Relaxed structures: Sr2SnO4

In Sr2SnO4, one Sn atom in 4 was replaced by Ti, Hf or Ir. All runs used one cell of 28 atoms, in which the atoms and the lattice relaxed.

Ti substituting for Sn in Sr2SnO4 (Cmce), 1 in 4, relaxed in HSE06:
28
Lattice="2.8323 -6.2541 -0.0021 5.6554 -0.0023 5.7222 -5.6632 0.0026 5.7298" pbc="T T T"
Sn 0 0 0
O 1.411 -6.049 1.416
O 2.851 -1.968 2.691
Sr 0.045 -1.847 2.797
Sr 2.856 -4.423 2.916
Sn -2.832 0.001 2.865
Ti 2.828 -0.001 2.861
O 0.053 -4.224 3.158
O 4.212 -0.097 4.242
O -1.401 -0.275 4.286
O 1.46 -0.13 4.262
O -2.784 -4.208 5.527
O 2.77 -4.228 5.458
Sr 5.65 -4.438 5.602
Sr 0.004 -4.413 5.706
Sr 2.82 -1.841 5.744
Sn -0.004 0 5.726
Sr -2.826 -1.816 5.848
O 5.608 -2.046 5.923
O 0.054 -2.026 5.992
O -1.388 -6.157 7.208
O 1.365 -6.124 7.188
O 4.225 -5.979 7.164
O 2.772 -2.03 8.292
Sr -0.032 -1.831 8.534
Sr 2.78 -4.406 8.653
O -0.026 -4.285 8.759
O 1.413 -0.205 10.034

Ti substituting for Sn in Sr2SnO4 (Cmce), 1 in 4, relaxed in PBEsol:
28
Lattice="2.8289 -6.2193 -0.0027 5.6449 -0.0034 5.7366 -5.6538 0.0043 5.7454" pbc="T T T"
Sn 0 0 0
O 1.404 -5.955 1.413
O 2.847 -1.975 2.679
Sr 0.052 -1.843 2.799
Sr 2.857 -4.402 2.929
Sn -2.827 0.002 2.873
Ti 2.822 -0.002 2.868
O 0.053 -4.188 3.216
O 4.206 -0.107 4.246
O -1.392 -0.327 4.291
O 1.462 -0.144 4.273
O 2.754 -4.19 5.438
O -2.755 -4.167 5.504
Sr 5.635 -4.414 5.599
Sr 0.002 -4.388 5.723
Sn -0.004 0 5.741
Sr 2.818 -1.831 5.756
Sr -2.815 -1.804 5.88
O 5.574 -2.052 5.976
O 0.065 -2.029 6.041
O -1.386 -6.111 7.233
O 1.358 -6.075 7.206
O 4.212 -5.892 7.188
O 2.766 -2.03 8.263
Sr -0.037 -1.816 8.55
Sr 2.768 -4.376 8.681
O -0.027 -4.243 8.8
O 1.416 -0.264 10.066

Ti substituting for Sn in Sr2SnO4 (Cmce), 1 in 4, relaxed in r2SCAN:
28
Lattice="2.8339 -6.2831 -0.0016 5.6611 -0.0015 5.7167 -5.6679 0.0015 5.7233" pbc="T T T"
Sn 0 0 0
O 1.416 -6.101 1.42
O 2.853 -1.985 2.709
Sr 0.042 -1.854 2.804
Sr 2.86 -4.444 2.905
Sn -2.834 0.001 2.862
Ti 2.831 -0.001 2.858
O 0.047 -4.24 3.125
O 4.213 -0.083 4.245
O -1.408 -0.248 4.287
O 1.455 -0.115 4.254
O -2.793 -4.227 5.546
O 2.777 -4.243 5.481
Sr 5.657 -4.457 5.607
Sr 0.005 -4.438 5.707
Sr 2.822 -1.845 5.731
Sn -0.003 0 5.72
Sr -2.83 -1.827 5.831
O 5.62 -2.056 5.892
O 0.05 -2.04 5.957
O -1.386 -6.2 7.194
O 1.372 -6.168 7.184
O 4.235 -6.035 7.151
O 2.781 -2.043 8.313
Sr -0.033 -1.839 8.533
Sr 2.785 -4.429 8.634
O -0.026 -4.298 8.729
O 1.411 -0.182 10.018

Ti substituting for Sn in Sr2SnO4 (Cmce), 1 in 4, relaxed in r2SCAN+rVV10:
28
Lattice="2.8237 -6.2713 -0.0019 5.6402 -0.0016 5.6922 -5.6473 0.0019 5.699" pbc="T T T"
Sn 0 0 0
O 1.408 -6.097 1.411
O 2.842 -1.986 2.707
Sr 0.04 -1.85 2.796
Sn -2.824 0.001 2.85
Ti 2.82 -0.001 2.846
Sr 2.849 -4.434 2.889
O 0.046 -4.227 3.101
O 1.452 -0.109 4.239
O 4.2 -0.077 4.224
O -1.401 -0.239 4.266
O -2.783 -4.215 5.532
O 2.768 -4.231 5.468
Sr 5.636 -4.447 5.589
Sr 0.004 -4.43 5.686
Sr 2.813 -1.841 5.703
Sn -0.004 0 5.696
Sr -2.82 -1.824 5.801
O 5.6 -2.056 5.857
O 0.048 -2.04 5.922
O 4.217 -6.032 7.123
O -1.384 -6.194 7.165
O 1.365 -6.162 7.151
O 2.771 -2.044 8.288
Sr -0.033 -1.837 8.501
Sr 2.777 -4.421 8.593
O -0.026 -4.285 8.683
O 1.409 -0.174 9.978

Hf substituting for Sn in Sr2SnO4 (Cmce), 1 in 4, relaxed in HSE06:
28
Lattice="2.863 -6.2607 -0.0027 5.7208 0.0002 5.8223 -5.7212 0.0048 5.8227" pbc="T T T"
Sn 0 0 0
O 1.418 -6.019 1.442
O 2.824 -2.057 2.588
Sr -0.008 -1.846 2.832
Sn -2.861 0.002 2.911
Hf 2.86 0 2.911
Sr 2.834 -4.416 2.997
O -0.01 -4.227 3.207
O -1.42 -0.216 4.354
O 1.436 -0.199 4.383
O 4.306 -0.237 4.361
O -2.854 -4.228 5.501
O 2.858 -4.22 5.536
Sr -0.001 -4.417 5.725
Sr 5.719 -4.4 5.746
Sn 0 0.002 5.823
Sr -2.856 -1.856 5.896
Sr 2.864 -1.838 5.918
O 0.005 -2.036 6.106
O 5.716 -2.028 6.141
O 1.427 -6.057 7.26
O -1.444 -6.019 7.282
O 4.283 -6.04 7.288
O 2.872 -2.029 8.436
Sr 0.028 -1.84 8.645
Sr 2.87 -4.41 8.811
O 0.038 -4.198 9.054
O 1.445 -0.236 10.201

Hf substituting for Sn in Sr2SnO4 (Cmce), 1 in 4, relaxed in PBEsol:
28
Lattice="2.855 -6.2243 -0.0029 5.7077 0.0016 5.8326 -5.7074 0.0039 5.8323" pbc="T T T"
Sn 0 0 0
O 1.421 -5.947 1.45
O 2.827 -2.053 2.576
Sr -0.007 -1.836 2.833
Sn -2.854 0.002 2.916
Hf 2.854 0.001 2.916
Sr 2.836 -4.392 3.005
O -0.011 -4.187 3.245
O -1.423 -0.255 4.37
O 1.431 -0.214 4.379
O 4.285 -0.243 4.369
O -2.838 -4.187 5.49
O 2.839 -4.179 5.518
Sr 0.002 -4.393 5.737
Sr 5.706 -4.376 5.745
Sn 0 0.003 5.832
Sr -2.85 -1.843 5.918
Sr 2.854 -1.826 5.925
O 0.016 -2.04 6.144
O 5.693 -2.032 6.172
O -1.43 -5.976 7.293
O 1.425 -6.004 7.283
O 4.278 -5.964 7.293
O 2.866 -2.032 8.417
Sr 0.019 -1.827 8.657
Sr 2.862 -4.382 8.829
O 0.028 -4.166 9.086
O 1.434 -0.271 10.212

Hf substituting for Sn in Sr2SnO4 (Cmce), 1 in 4, relaxed in r2SCAN:
28
Lattice="2.8617 -6.2888 -0.0021 5.7213 0.0011 5.8131 -5.7213 0.0029 5.813" pbc="T T T"
Sn 0 0 0
O 1.424 -6.067 1.446
O 2.833 -2.065 2.609
Sr -0.009 -1.853 2.836
Sn -2.861 0.001 2.907
Hf 2.861 0.001 2.907
Sr 2.842 -4.438 2.984
O -0.013 -4.243 3.177
O -1.427 -0.198 4.354
O 1.431 -0.184 4.368
O 4.299 -0.216 4.359
O -2.858 -4.244 5.519
O 2.857 -4.236 5.551
Sr 0 -4.439 5.724
Sr 5.722 -4.423 5.745
Sn 0 0.002 5.813
Sr -2.86 -1.862 5.879
Sr 2.862 -1.846 5.9
O 0.005 -2.049 6.073
O 5.72 -2.041 6.105
O -1.438 -6.069 7.265
O 1.431 -6.101 7.256
O 4.289 -6.086 7.27
O 2.874 -2.042 8.447
Sr 0.019 -1.847 8.64
Sr 2.87 -4.432 8.788
O 0.029 -4.219 9.015
O 1.438 -0.218 10.178

Hf substituting for Sn in Sr2SnO4 (Cmce), 1 in 4, relaxed in r2SCAN+rVV10:
28
Lattice="2.8516 -6.2762 -0.0019 5.6994 0.0001 5.7901 -5.6997 0.0035 5.7904" pbc="T T T"
Sn 0 0 0
O 1.414 -6.061 1.436
O 2.822 -2.065 2.604
Sr -0.007 -1.849 2.828
Sn -2.85 0.002 2.895
Hf 2.85 0 2.895
Sr 2.831 -4.429 2.969
O -0.01 -4.23 3.157
O -1.417 -0.193 4.333
O 4.288 -0.213 4.338
O 1.429 -0.182 4.356
O -2.846 -4.231 5.504
O 2.849 -4.224 5.536
Sr -0.001 -4.43 5.705
Sr 5.698 -4.415 5.726
Sn 0 0.002 5.79
Sr -2.847 -1.858 5.852
Sr 2.853 -1.842 5.873
O 0.002 -2.049 6.042
O 5.698 -2.041 6.074
O -1.436 -6.06 7.241
O 1.422 -6.091 7.222
O 4.268 -6.08 7.246
O 2.861 -2.042 8.421
Sr 0.02 -1.843 8.61
Sr 2.858 -4.423 8.75
O 0.029 -4.208 8.974
O 1.437 -0.212 10.142

Ir substituting for Sn in Sr2SnO4 (Cmce), 1 in 4, spin-polarized, relaxed in HSE06:
28
Lattice="2.8421 -6.2211 0.0014 5.6566 -0.0142 5.7957 -5.6671 0.0065 5.8059" pbc="T T T"
Sn 0 0 0
O 1.403 -6.034 1.42
O 2.847 -1.995 2.65
Sr 0.106 -1.825 2.821
Sn -2.834 0.003 2.903
Ir 2.828 -0.007 2.898
Sr 2.875 -4.419 2.968
O 0.098 -4.197 3.204
O -1.368 -0.282 4.307
O 4.233 -0.192 4.313
O 1.495 -0.236 4.398
O 2.83 -4.215 5.484
O -2.82 -4.189 5.564
Sr -0.011 -4.385 5.733
Sr 5.654 -4.436 5.694
Sn -0.005 -0.004 5.801
Sr -2.822 -1.793 5.909
Sr 2.842 -1.844 5.87
O 5.651 -2.04 6.039
O 0.001 -2.014 6.119
O 1.337 -5.993 7.205
O -1.401 -6.037 7.29
O 4.2 -5.947 7.296
O 2.734 -2.032 8.399
Sr -0.043 -1.81 8.635
Sr 2.726 -4.404 8.782
O -0.016 -4.234 8.953
O 1.428 -0.195 10.183

Ir substituting for Sn in Sr2SnO4 (Cmce), 1 in 4, spin-polarized, relaxed in PBEsol:
28
Lattice="2.8582 -6.2135 0.008 5.6538 -0.0363 5.802 -5.6529 0.0215 5.8012" pbc="T T T"
Sn 0 0 0
O 4.221 -6.009 1.552
O 2.839 -2.012 2.644
Sr 0.156 -1.824 2.825
Sn -2.826 0.011 2.901
Ir 2.827 -0.018 2.901
Sr 2.856 -4.41 2.973
O 0.162 -4.176 3.237
O -1.305 -0.32 4.249
O -4.159 -0.196 4.442
O 1.565 -0.275 4.456
O -2.777 -4.156 5.54
O 2.876 -4.21 5.467
Sr 5.649 -4.45 5.691
Sr -0.03 -4.365 5.74
Sn 0 -0.007 5.802
Sr 2.89 -1.863 5.872
Sr -2.79 -1.778 5.92
O 5.636 -2.072 6.071
O -0.017 -2.019 6.145
O 1.294 -5.953 7.155
O 7.018 -6.032 7.169
O 4.164 -5.909 7.362
O 2.697 -2.052 8.374
Sr 0.003 -1.818 8.638
Sr 2.703 -4.404 8.786
O 0.02 -4.216 8.968
O -1.362 -0.22 10.059

Ir substituting for Sn in Sr2SnO4 (Cmce), 1 in 4, spin-polarized, relaxed in r2SCAN:
28
Lattice="2.8413 -6.2436 0.0039 5.6635 -0.0128 5.8002 -5.668 0.0032 5.8046" pbc="T T T"
Sn 0 0 0
O 1.408 -6.075 1.429
O 2.853 -2.012 2.668
Sr 0.1 -1.829 2.826
Sn -2.834 0.002 2.902
Ir 2.832 -0.006 2.9
Sr 2.882 -4.438 2.962
O 0.087 -4.209 3.183
O -1.37 -0.264 4.311
O 4.234 -0.186 4.331
O 1.495 -0.225 4.4
O 2.831 -4.227 5.507
O -2.829 -4.203 5.585
Sr 5.665 -4.453 5.706
Sr -0.008 -4.405 5.739
Sn -0.002 -0.005 5.802
Sr -2.828 -1.8 5.903
Sr 2.845 -1.849 5.869
O 5.666 -2.05 6.024
O 0.006 -2.026 6.101
O 1.342 -6.028 7.209
O -1.397 -6.068 7.277
O 4.207 -5.99 7.298
O 2.75 -2.045 8.426
Sr -0.046 -1.815 8.647
Sr 2.737 -4.424 8.782
O -0.016 -4.241 8.94
O 1.429 -0.178 10.179

Ir substituting for Sn in Sr2SnO4 (Cmce), 1 in 4, spin-polarized, relaxed in r2SCAN+rVV10:
28
Lattice="2.8254 -6.2277 0.0021 5.6361 -0.0091 5.7705 -5.6517 -0.0022 5.7857" pbc="T T T"
Sn 0 0 0
O 1.412 -6.062 1.437
O 2.842 -2.01 2.666
Sr 0.082 -1.827 2.819
Sr 2.871 -4.427 2.946
Sn -2.826 -0.001 2.893
Ir 2.818 -0.005 2.885
O 0.067 -4.196 3.164
O -1.385 -0.257 4.308
O 4.194 -0.166 4.322
O 1.463 -0.228 4.368
O 2.814 -4.21 5.487
O -2.824 -4.195 5.575
Sr -0.009 -4.397 5.721
Sr 5.63 -4.438 5.678
Sr 2.819 -1.841 5.837
Sn -0.008 -0.006 5.778
Sr -2.82 -1.801 5.88
O 5.634 -2.044 5.983
O -0.004 -2.029 6.071
O -1.384 -6.073 7.237
O 1.347 -6.011 7.19
O 4.195 -5.982 7.25
O 2.743 -2.043 8.394
Sr -0.061 -1.812 8.612
Sr 2.728 -4.412 8.739
O -0.033 -4.229 8.892
O 1.398 -0.177 10.121
